Relaxed structures: Ca2LaN2

Films of Ca2LaN2 with (11-20) faces were cut to different thicknesses. Each has the bulk's composition, and bare surfaces. Indices refer to the conventional cell of the ordered crystal (R-3m). The in-plane lattice was held at the bulk's, and all atoms relaxed.

Ca2LaN2 (R-3m), relaxed in PBEsol:
{"group": "R-3m", "cell": {"a": 3.641, "c": 28.237}, "sites": [["Ca", "6c", 0, 0, 0.2355], ["La", "3a", 0, 0, 0], ["N", "6c", 0, 0, 0.3876]]}

Ca2LaN2 (R-3m), relaxed in r2SCAN+SOC:
{"group": "R-3m", "cell": {"a": 3.674, "c": 28.596}, "sites": [["Ca", "6c", 0, 0, 0.2362], ["La", "3a", 0, 0, 0], ["N", "6c", 0, 0, 0.3875]]}

The (11-20) surface of Ca2LaN2 (R-3m), 3.7 Å film, relaxed in r2SCAN:
10
Lattice="9.7647 0.029 0 -1.401 6.208 0 0 0 14.8469" pbc="T T F"
La -0.701 3.104 6.464
Ca 2.74 0.678 6.601
Ca 5.624 5.559 6.601
N 7.915 1.203 7.388
N 0.448 5.034 7.388
N 1.149 1.93 7.458
N 7.215 4.307 7.458
Ca 6.324 2.455 8.246
Ca 2.04 3.782 8.246
La 0 0 8.383

The (11-20) surface of Ca2LaN2 (R-3m), 3.7 Å film, relaxed in PBEsol:
10
Lattice="9.6432 0.0211 0 -1.3884 6.1521 0 0 0 14.8469" pbc="T T F"
La -0.694 3.076 6.458
Ca 2.709 0.672 6.594
Ca 5.546 5.501 6.594
N 7.818 1.186 7.387
N 0.437 4.987 7.387
N 1.131 1.911 7.459
N 7.124 4.262 7.459
Ca 6.24 2.425 8.253
Ca 2.015 3.748 8.253
La 0 0 8.389

The (11-20) surface of Ca2LaN2 (R-3m), 3.7 Å film, relaxed in r2SCAN+SOC:
10
Lattice="9.7648 0.0291 0 -1.401 6.2078 0 0 0 14.8469" pbc="T T F"
La -0.7 3.104 6.465
Ca 2.74 0.678 6.601
Ca 5.624 5.559 6.601
N 7.915 1.203 7.389
N 0.449 5.034 7.389
N 1.149 1.93 7.458
N 7.215 4.307 7.458
Ca 6.324 2.455 8.246
Ca 2.04 3.782 8.246
La 0 0 8.382

The (11-20) surface of Ca2LaN2 (R-3m), 5.5 Å film, relaxed in r2SCAN:
15
Lattice="9.7647 0.029 0 -1.401 6.208 0 0 0 16.6938" pbc="T T F"
La -0.701 3.104 6.55
Ca 2.559 1.099 6.569
Ca 5.805 5.138 6.569
N 7.989 0.982 6.764
N 0.375 5.255 6.764
La 0 0 8.347
Ca 6.479 1.749 8.347
N 1.03 2.28 8.347
N 7.333 3.957 8.347
Ca 1.885 4.488 8.347
N 7.989 0.982 9.93
N 0.375 5.255 9.93
Ca 2.559 1.099 10.125
La -0.701 3.104 10.144
Ca 5.805 5.138 10.125

The (11-20) surface of Ca2LaN2 (R-3m), 5.5 Å film, relaxed in PBEsol:
15
Lattice="9.6432 0.0211 0 -1.3884 6.1521 0 0 0 16.6938" pbc="T T F"
Ca 2.532 1.109 6.577
La -0.694 3.076 6.571
Ca 5.722 5.064 6.577
N 7.882 0.951 6.786
N 0.373 5.222 6.786
La 0 0 8.347
Ca 6.383 1.703 8.347
N 0.977 2.288 8.347
N 7.278 3.885 8.347
Ca 1.872 4.47 8.347
N 7.882 0.951 9.908
N 0.373 5.222 9.908
Ca 2.532 1.109 10.117
La -0.694 3.076 10.123
Ca 5.722 5.064 10.117

The (11-20) surface of Ca2LaN2 (R-3m), 5.5 Å film, relaxed in r2SCAN+SOC:
15
Lattice="9.7648 0.0291 0 -1.401 6.2078 0 0 0 16.6938" pbc="T T F"
Ca 2.558 1.099 6.568
La -0.7 3.104 6.55
Ca 5.806 5.138 6.568
N 7.99 0.983 6.764
N 0.374 5.254 6.764
La 0 0 8.347
Ca 6.48 1.748 8.347
N 1.03 2.28 8.347
N 7.333 3.957 8.347
Ca 1.884 4.488 8.347
N 7.99 0.983 9.929
N 0.374 5.254 9.929
Ca 2.558 1.099 10.126
La -0.7 3.104 10.144
Ca 5.806 5.138 10.126

The (11-20) surface of Ca2LaN2 (R-3m), 7.4 Å film, relaxed in r2SCAN:
20
Lattice="9.7647 0.029 0 -1.401 6.208 0 0 0 18.5406" pbc="T T F"
Ca 2.567 1.017 6.507
La -0.701 3.104 6.486
Ca 5.797 5.22 6.507
N 8.004 0.993 7.083
N 0.36 5.244 7.083
N 1.123 2.191 7.831
N 7.241 4.046 7.831
Ca 6.439 1.944 8.348
Ca 1.924 4.293 8.348
La 0 0 8.372
Ca 2.625 1.189 10.192
La -0.701 3.104 10.169
Ca 5.739 5.048 10.192
N 7.942 0.942 10.71
N 0.422 5.295 10.71
N 1.061 2.14 11.458
N 7.303 4.097 11.458
Ca 6.497 2.116 12.033
Ca 1.866 4.121 12.033
La 0 0 12.054

The (11-20) surface of Ca2LaN2 (R-3m), 7.4 Å film, relaxed in PBEsol:
20
Lattice="9.6432 0.0211 0 -1.3884 6.1521 0 0 0 18.5406" pbc="T T F"
Ca 2.541 0.977 6.525
La -0.694 3.076 6.503
Ca 5.714 5.196 6.525
N 7.897 0.999 7.141
N 0.358 5.174 7.141
N 1.11 2.15 7.818
N 7.145 4.024 7.818
La 0 0 8.416
Ca 6.325 1.955 8.364
Ca 1.929 4.218 8.364
La -0.694 3.076 10.125
Ca 2.624 1.142 10.177
Ca 5.631 5.031 10.177
N 7.839 0.948 10.723
N 0.416 5.226 10.723
N 1.052 2.098 11.399
N 7.202 4.075 11.399
La 0 0 12.038
Ca 6.408 2.12 12.016
Ca 1.847 4.053 12.016

The (11-20) surface of Ca2LaN2 (R-3m), 7.4 Å film, relaxed in r2SCAN+SOC:
20
Lattice="9.7648 0.0291 0 -1.401 6.2078 0 0 0 18.5406" pbc="T T F"
Ca 2.566 1.018 6.507
La -0.7 3.104 6.488
Ca 5.798 5.219 6.507
N 8.004 0.992 7.081
N 0.36 5.244 7.081
N 1.122 2.191 7.832
N 7.242 4.046 7.832
Ca 6.44 1.942 8.348
Ca 1.924 4.295 8.348
La 0 0 8.371
Ca 2.625 1.191 10.192
La -0.7 3.104 10.169
Ca 5.739 5.046 10.192
N 7.942 0.942 10.708
N 0.422 5.295 10.708
N 1.06 2.141 11.459
N 7.303 4.096 11.459
Ca 6.498 2.115 12.033
Ca 1.866 4.122 12.033
La 0 0 12.053
